Relaxed structures: VPd2Zn

In VPd2Zn, a fraction x of the Zn atoms was replaced by Cd. Every composition used one cell of 12 atoms with 3 of these sites, and the atoms and the lattice relaxed.

VPd2Zn (Cmmm), relaxed in r2SCAN:
{"group": "Cmmm", "cell": {"a": 3.881, "b": 3.893, "c": 7.363}, "sites": [["Pd", "4l", 0, 0.5, 0.2522], ["V", "2a", 0, 0, 0], ["Zn", "2d", 0, 0, 0.5]]}

VPd2Zn (Cmmm), relaxed in PBEsol:
{"group": "Cmmm", "cell": {"a": 3.856, "b": 3.868, "c": 7.334}, "sites": [["Pd", "4l", 0, 0.5, 0.2509], ["V", "2a", 0, 0, 0], ["Zn", "2d", 0, 0, 0.5]]}

VPd2Zn (Cmmm), relaxed in HSE06:
{"group": "Cmmm", "cell": {"a": 3.867, "b": 3.88, "c": 7.421}, "sites": [["Pd", "4l", 0, 0.5, 0.2508], ["V", "2a", 0, 0, 0], ["Zn", "2d", 0, 0, 0.5]]}

VPd2Zn (Cmmm), relaxed in HSEsol:
{"group": "Cmmm", "cell": {"a": 3.83, "b": 3.844, "c": 7.337}, "sites": [["Pd", "4l", 0, 0.5, 0.2514], ["V", "2a", 0, 0, 0], ["Zn", "2d", 0, 0, 0.5]]}

V3Pd6Zn2Cd (Cmmm), relaxed in PBEsol:
{"group": "Cmmm", "cell": {"a": 3.867, "b": 11.683, "c": 7.52}, "sites": [["Cd", "2d", 0, 0, 0.5], ["Pd", "4l", 0, 0.5, 0.2384], ["Pd", "8n", 0, 0.1682, 0.2433], ["V", "2a", 0, 0, 0], ["V", "4i", 0, 0.333, 0], ["Zn", "4j", 0, 0.3286, 0.5]]}

V3Pd6Zn2Cd (Cmmm), relaxed in HSE06:
{"group": "Cmmm", "cell": {"a": 3.881, "b": 11.731, "c": 7.599}, "sites": [["Cd", "2d", 0, 0, 0.5], ["Pd", "4l", 0, 0.5, 0.2381], ["Pd", "8n", 0, 0.1682, 0.2434], ["V", "2a", 0, 0, 0], ["V", "4i", 0, 0.3331, 0], ["Zn", "4j", 0, 0.3287, 0.5]]}

V3Pd6Zn2Cd (Cmmm), relaxed in HSEsol:
{"group": "Cmmm", "cell": {"a": 3.844, "b": 11.618, "c": 7.513}, "sites": [["Cd", "2d", 0, 0, 0.5], ["Pd", "4l", 0, 0.5, 0.2386], ["Pd", "8n", 0, 0.1682, 0.2441], ["V", "2a", 0, 0, 0], ["V", "4i", 0, 0.3329, 0], ["Zn", "4j", 0, 0.3289, 0.5]]}

V3Pd6ZnCd2 (Cmmm), spin-polarized, relaxed in PBEsol:
{"group": "Cmmm", "cell": {"a": 3.898, "b": 11.757, "c": 7.649}, "sites": [["Cd", "4j", 0, 0.1624, 0.5], ["Pd", "4k", 0, 0, 0.2353], ["Pd", "8n", 0, 0.3346, 0.2342], ["V", "2b", 0, 0.5, 0], ["V", "4i", 0, 0.1672, 0], ["Zn", "2c", 0, 0.5, 0.5]]}

VPd2Cd (Cmmm), relaxed in r2SCAN:
{"group": "Cmmm", "cell": {"a": 3.968, "b": 3.988, "c": 7.767}, "sites": [["Cd", "2d", 0, 0, 0.5], ["Pd", "4l", 0, 0.5, 0.229], ["V", "2a", 0, 0, 0]]}

VPd2Cd (Cmmm), relaxed in PBEsol:
{"group": "Cmmm", "cell": {"a": 3.937, "b": 3.956, "c": 7.72}, "sites": [["Cd", "2d", 0, 0, 0.5], ["Pd", "4l", 0, 0.5, 0.229], ["V", "2a", 0, 0, 0]]}

VPd2Cd (Cmmm), relaxed in HSE06:
{"group": "Cmmm", "cell": {"a": 3.952, "b": 3.971, "c": 7.806}, "sites": [["Cd", "2d", 0, 0, 0.5], ["Pd", "4l", 0, 0.5, 0.229], ["V", "2a", 0, 0, 0]]}

VPd2Cd (Cmmm), relaxed in HSEsol:
{"group": "Cmmm", "cell": {"a": 3.909, "b": 3.93, "c": 7.721}, "sites": [["Cd", "2d", 0, 0, 0.5], ["Pd", "4l", 0, 0.5, 0.2298], ["V", "2a", 0, 0, 0]]}
